Relaxed structures: Cd3Hg2ZnTe6

In Cd3Hg2ZnTe6, one Te atom in 18 (site 6 of 6) was replaced by P or Bi. All runs used one cell of 36 atoms, in which the atoms and the lattice relaxed.

Cd3Hg2ZnTe6 (P1), relaxed in r2SCAN:
36
Lattice="-2.11 4.5813 8.9358 -7.8947 2.29 -8.9313 -10.0041 -6.8704 0.0035" pbc="T T T"
Cd -7.886 2.29 -8.882
Hg -11.682 0 -7.393
Zn -15.277 -2.29 -5.952
Te -13.877 -4.58 -5.607
Te -13.877 0 -5.606
Cd -8.879 2.291 -4.493
Te -17.252 -2.29 -4.167
Te -7.248 0 -4.17
Hg -12.627 -4.581 -3.046
Hg -12.627 0 -3.046
Te -10.993 -2.291 -2.61
Te -10.993 2.29 -2.61
Cd -16.326 -2.29 -1.478
Cd -6.322 0 -1.482
Te -14.727 0 -1.128
Te -4.723 2.29 -1.132
Cd -9.995 -2.289 0.053
Cd -9.995 2.291 0.053
Te -8.369 -4.58 0.497
Te -8.369 0.001 0.497
Te -8.37 4.581 0.497
Hg -13.792 0.001 1.543
Hg -3.787 2.291 1.539
Te -12.153 -2.29 1.879
Te -2.149 0 1.875
Te -12.154 2.291 1.879
Zn -7.383 0.001 2.98
Zn -7.383 4.581 2.98
Te -5.982 2.291 3.325
Cd -10.988 -2.289 4.442
Cd -10.988 2.291 4.442
Te -9.358 0.001 4.765
Hg -4.732 2.29 5.886
Te -13.102 -2.29 6.325
Cd -8.432 0.001 7.453
Te -6.833 2.291 7.803

Cd3Hg2ZnTe6 (P1), relaxed in r2SCAN+rVV10:
36
Lattice="-2.0978 4.5511 8.8814 -7.8437 2.2749 -8.8756 -9.9409 -6.8251 0.0048" pbc="T T T"
Cd -7.837 2.275 -8.825
Hg -11.612 0 -7.345
Zn -15.176 -2.275 -5.912
Te -13.79 -4.55 -5.569
Te -13.79 0 -5.569
Cd -8.821 2.276 -4.465
Te -17.141 -2.274 -4.14
Te -7.2 0 -4.145
Hg -12.543 -4.551 -3.029
Hg -12.543 -0.001 -3.028
Te -10.921 -2.276 -2.592
Te -10.921 2.275 -2.592
Cd -16.226 -2.275 -1.467
Cd -6.285 0 -1.472
Te -14.631 0 -1.121
Te -4.69 2.275 -1.127
Cd -9.934 -2.274 0.055
Cd -9.935 2.276 0.056
Te -8.316 -4.549 0.496
Te -8.316 0.001 0.496
Te -8.316 4.551 0.497
Hg -13.71 0.001 1.536
Hg -3.768 2.276 1.53
Te -12.081 -2.274 1.869
Te -2.14 0 1.864
Te -12.081 2.276 1.869
Zn -7.333 0.001 2.963
Zn -7.333 4.551 2.964
Te -5.947 2.276 3.307
Cd -10.919 -2.274 4.415
Cd -10.919 2.276 4.416
Te -9.297 0.001 4.736
Hg -4.7 2.275 5.848
Te -13.019 -2.275 6.289
Cd -8.382 0.001 7.409
Te -6.787 2.276 7.755

P substituting for Te (site 6 of 6) in Cd3Hg2ZnTe6 (P1), 1 in 18, relaxed in r2SCAN:
36
Lattice="-2.1045 4.5401 8.8659 -7.8622 2.2699 -8.8589 -9.9654 -6.808 0.0061" pbc="T T T"
Hg -11.646 0.033 -7.356
Zn -15.332 -2.266 -6.179
Te -13.84 -4.513 -5.596
Te -13.838 -0.027 -5.586
Cd -8.841 2.286 -4.467
Te -17.158 -2.26 -4.185
Te -7.216 -0.002 -4.138
Hg -12.562 -4.527 -3.065
Hg -12.605 -0.035 -3.03
Te -10.959 2.255 -2.598
Te -10.93 -2.272 -2.522
Cd -16.274 -2.268 -1.485
Cd -6.311 0.002 -1.442
Te -14.713 0.047 -1.138
Te -4.687 2.273 -1.124
Cd -9.772 -6.556 0.104
Cd -9.775 -2.518 0.118
Cd -9.968 2.268 0.059
P -8.328 -4.537 0.519
Te -8.363 -0.032 0.514
Te -8.36 4.573 0.472
Hg -13.751 -0.034 1.5
Hg -3.74 2.273 1.548
Te -12.056 -2.266 1.833
Te -2.091 0.001 1.811
Te -12.124 2.269 1.874
Zn -7.346 4.547 2.935
Zn -7.353 -0.006 2.983
Te -5.945 2.274 3.306
Cd -10.96 -2.261 4.422
Cd -10.956 2.248 4.432
Te -9.304 -0.003 4.803
Hg -4.711 2.291 5.877
Te -13.037 -2.252 6.333
Cd -8.649 -0.001 7.62
Te -6.851 2.223 7.731

P substituting for Te (site 6 of 6) in Cd3Hg2ZnTe6 (P1), 1 in 18, relaxed in PBEsol:
36
Lattice="-2.0835 4.4969 8.7784 -7.7849 2.2481 -8.7716 -9.8667 -6.7425 0.0055" pbc="T T T"
Hg -11.528 0.029 -7.285
Zn -15.17 -2.246 -6.115
Te -13.7 -4.466 -5.537
Te -13.698 -0.03 -5.528
Cd -8.753 2.266 -4.423
Te -16.986 -2.236 -4.144
Te -7.147 -0.002 -4.098
Hg -12.442 -4.484 -3.023
Hg -12.48 -0.031 -2.993
Te -10.85 2.235 -2.574
Te -10.824 -2.249 -2.496
Cd -16.119 -2.244 -1.471
Cd -6.254 0 -1.43
Te -14.572 0.05 -1.126
Te -4.647 2.251 -1.112
Cd -9.679 -6.498 0.096
Cd -9.682 -2.488 0.111
Cd -9.867 2.246 0.055
P -8.25 -4.493 0.509
Te -8.285 -0.033 0.505
Te -8.282 4.531 0.464
Hg -13.61 -0.03 1.486
Hg -3.697 2.251 1.529
Te -11.934 -2.241 1.813
Te -2.067 -0.001 1.792
Te -12 2.248 1.855
Zn -7.268 4.504 2.905
Zn -7.276 -0.006 2.953
Te -5.881 2.253 3.273
Cd -10.853 -2.24 4.379
Cd -10.848 2.227 4.391
Te -9.213 -0.003 4.757
Hg -4.667 2.267 5.822
Te -12.909 -2.231 6.271
Cd -8.566 -0.001 7.538
Te -6.789 2.199 7.654

P substituting for Te (site 6 of 6) in Cd3Hg2ZnTe6 (P1), 1 in 18, relaxed in r2SCAN+rVV10:
36
Lattice="-2.0926 4.5161 8.8128 -7.807 2.2562 -8.8024 -9.8936 -6.7635 0.0054" pbc="T T T"
Hg -11.568 0.034 -7.315
Zn -15.215 -2.25 -6.133
Te -13.743 -4.481 -5.558
Te -13.741 -0.025 -5.55
Cd -8.779 2.274 -4.44
Te -17.034 -2.24 -4.156
Te -7.164 -0.001 -4.111
Hg -12.467 -4.495 -3.05
Hg -12.513 -0.035 -3.014
Te -10.884 2.244 -2.582
Te -10.85 -2.253 -2.498
Cd -16.16 -2.251 -1.471
Cd -6.268 0.006 -1.429
Te -14.61 0.056 -1.134
Te -4.649 2.261 -1.116
Cd -9.7 -6.517 0.102
Cd -9.705 -2.497 0.122
Cd -9.906 2.257 0.062
P -8.268 -4.507 0.522
Te -8.309 -0.026 0.514
Te -8.307 4.547 0.472
Hg -13.662 -0.029 1.49
Hg -3.712 2.261 1.542
Te -11.974 -2.242 1.822
Te -2.078 0 1.797
Te -12.048 2.26 1.867
Zn -7.295 4.522 2.919
Zn -7.299 -0.003 2.966
Te -5.905 2.264 3.287
Cd -10.885 -2.243 4.395
Cd -10.882 2.24 4.408
Te -9.238 0.002 4.775
Hg -4.677 2.279 5.836
Te -12.946 -2.233 6.299
Cd -8.595 0.003 7.57
Te -6.807 2.212 7.679

Bi substituting for Te (site 6 of 6) in Cd3Hg2ZnTe6 (P1), 1 in 18, relaxed in r2SCAN:
36
Lattice="-2.1128 4.5724 8.9493 -7.9236 2.2838 -8.9482 -10.0336 -6.852 -0.0028" pbc="T T T"
Cd -17.957 -4.538 -8.893
Hg -11.761 -0.015 -7.431
Zn -15.348 -2.284 -5.944
Te -13.921 -4.574 -5.58
Te -13.919 0.011 -5.609
Cd -8.899 2.291 -4.506
Te -7.271 -0.004 -4.176
Te -17.307 -2.277 -4.132
Hg -12.655 0.02 -3.064
Hg -12.636 -4.587 -3.035
Te -11.032 -2.273 -2.637
Te -11.014 2.299 -2.615
Cd -6.329 -0.002 -1.488
Cd -16.374 -2.277 -1.446
Te -14.753 0.011 -1.149
Te -4.722 2.285 -1.124
Cd -10.04 -2.314 0.034
Cd -10.03 2.291 0.055
Bi -8.373 -4.563 0.51
Te -8.398 0.001 0.467
Te -8.4 4.574 0.517
Hg -13.89 0.017 1.54
Hg -3.757 2.29 1.546
Te -12.204 -2.249 1.872
Te -2.169 -0.026 1.885
Te -12.2 2.286 1.87
Zn -7.398 0.002 2.943
Zn -7.4 4.57 2.994
Te -5.99 2.283 3.306
Cd -11.015 -2.279 4.433
Cd -11.021 2.279 4.435
Te -9.367 0.003 4.73
Hg -4.747 2.288 5.864
Te -13.129 -2.303 6.327
Cd -8.503 -0.004 7.448
Te -6.836 2.276 7.786

Bi substituting for Te (site 6 of 6) in Cd3Hg2ZnTe6 (P1), 1 in 18, relaxed in PBEsol:
36
Lattice="-2.0908 4.5262 8.8549 -7.8487 2.2618 -8.8562 -9.9383 -6.7863 -0.0032" pbc="T T T"
Cd -17.788 -4.498 -8.806
Hg -11.643 -0.011 -7.354
Zn -15.191 -2.262 -5.876
Te -13.784 -4.528 -5.523
Te -13.783 0.009 -5.55
Cd -8.815 2.269 -4.459
Te -17.145 -2.257 -4.091
Te -7.206 -0.004 -4.134
Hg -12.517 -4.544 -3.001
Hg -12.534 0.018 -3.026
Te -10.928 -2.253 -2.612
Te -10.91 2.276 -2.589
Cd -6.274 -0.003 -1.476
Cd -16.225 -2.256 -1.434
Te -14.616 0.009 -1.139
Te -4.681 2.263 -1.116
Cd -9.946 -2.29 0.029
Cd -9.929 2.268 0.05
Bi -8.295 -4.52 0.503
Te -8.322 -0.002 0.455
Te -8.323 4.53 0.508
Hg -13.746 0.014 1.52
Hg -3.723 2.266 1.527
Te -12.085 -2.23 1.849
Te -12.08 2.263 1.846
Te -2.147 -0.025 1.863
Zn -7.323 0 2.908
Zn -7.322 4.525 2.962
Te -5.929 2.258 3.274
Cd -10.91 -2.259 4.386
Cd -10.915 2.255 4.388
Te -9.28 0.001 4.678
Hg -4.701 2.266 5.813
Te -13.002 -2.283 6.26
Cd -8.42 -0.006 7.362
Te -6.775 2.251 7.704

Bi substituting for Te (site 6 of 6) in Cd3Hg2ZnTe6 (P1), 1 in 18, relaxed in r2SCAN+rVV10:
36
Lattice="-2.1011 4.5438 8.9006 -7.8713 2.267 -8.8962 -9.9633 -6.7973 -0.0054" pbc="T T T"
Cd -17.837 -4.504 -8.849
Hg -11.684 -0.013 -7.392
Zn -15.241 -2.262 -5.903
Te -13.824 0.015 -5.577
Te -13.828 -4.533 -5.544
Cd -8.837 2.276 -4.482
Te -7.219 -0.003 -4.151
Te -17.188 -2.252 -4.103
Hg -12.564 0.028 -3.052
Hg -12.544 -4.55 -3.021
Te -10.954 -2.251 -2.622
Te -10.936 2.291 -2.599
Cd -6.288 -0.001 -1.478
Cd -16.264 -2.254 -1.433
Te -14.647 0.019 -1.146
Te -4.685 2.27 -1.117
Cd -9.979 -2.293 0.035
Cd -9.965 2.28 0.056
Bi -8.316 -4.523 0.514
Te -8.343 0.004 0.462
Te -8.345 4.547 0.52
Hg -13.809 0.032 1.532
Hg -3.732 2.278 1.539
Te -12.127 -2.217 1.861
Te -2.154 -0.024 1.873
Te -12.119 2.277 1.862
Zn -7.346 0.004 2.921
Zn -7.349 4.542 2.982
Te -5.953 2.269 3.285
Cd -10.943 -2.257 4.405
Cd -10.948 2.268 4.413
Te -9.302 0.008 4.7
Hg -4.723 2.271 5.825
Te -13.04 -2.283 6.292
Cd -8.457 -0.006 7.403
Te -6.793 2.259 7.741
